Computed properties of NbNi5 (P-62m)

This crystal was modelled from MoNi5 (P-62m) by replacing Mo by Nb.

How was it computed?
We optimised the atoms and lattice with plane-wave r2SCAN in our DFT code, keeping the symmetry. For comparison we relaxed it with the hybrid HSE06 (our DFT code), PBEsol (our DFT code) and the machine-learned potential PET-OMat-S.

Computing times, on virtual CPUs of a shared AMD EPYC server
Method | k-points | One run
r2SCAN (our DFT code) | 11×11×10 | 69 s on 1 CPU
PBEsol (our DFT code) | 11×11×10 | 45 s on 1 CPU
r2SCAN (our DFT code, second run) | 11×11×10 | 46 s on 1 CPU
OFR2 (VASP) | 11×11×10 | not given
HSE06 (our DFT code) | 9×9×8 | 42 s on 6 CPUs
PET-OMat-S | n/a | under 1 s on 1 CPU
One run is the wall time to compute the 6-atom cell from scratch, at fixed geometry with those k-points, plus any analysis of its bands, orbitals and charges, which differs between methods.

The properties listed below are for a state with no moment on Ni. HSE06 tends to make a metal's bands too wide and its moments too large, so a GGA is often nearer to measurement. The density of states is a broadened average over interpolated bands, and can be 20% or more from the value at the Fermi level itself.

What does the calculation predict?
Property | r2SCAN | HSE06 | PBEsol | PET-OMat-S
Formation energy (eV/atom) | −0.138 | −0.038 | −0.198 | −0.166
Volume per atom (Å³) | 11.51 | 11.45 | 11.40 | 11.86
Bulk modulus (GPa) | n/a | 224 | 233 | 206
Density of states at E_F (states/eV per atom) | 0.82 | 0.57 | 0.84 | n/a
Shear modulus (GPa) | n/a | 74 | 82 | 66
Debye temperature from elasticity (K) | n/a | 419 | 440 | 398
Highest phonon at Γ (cm⁻¹) | 295 | 291 | 298 | 286

It has no band gap in r2SCAN, and the states at the Fermi level are mainly Ni d. It has none in HSE06 either.

What is known of its stability?
At 0 K, r2SCAN finds no imaginary vibration at the zone centre.

Where are the atoms?
data_NbNi5
_symmetry_space_group_name_H-M 'P-62m'
_symmetry_Int_Tables_number 189
_cell_length_a 4.434
_cell_length_b 4.434
_cell_length_c 4.058
_cell_angle_alpha 90
_cell_angle_beta 90
_cell_angle_gamma 120
loop_
_atom_site_label
_atom_site_fract_x
_atom_site_fract_y
_atom_site_fract_z
Ni1 0.3333 0.6667 0
Ni2 0 0.6408 0.5
Nb1 0 0 0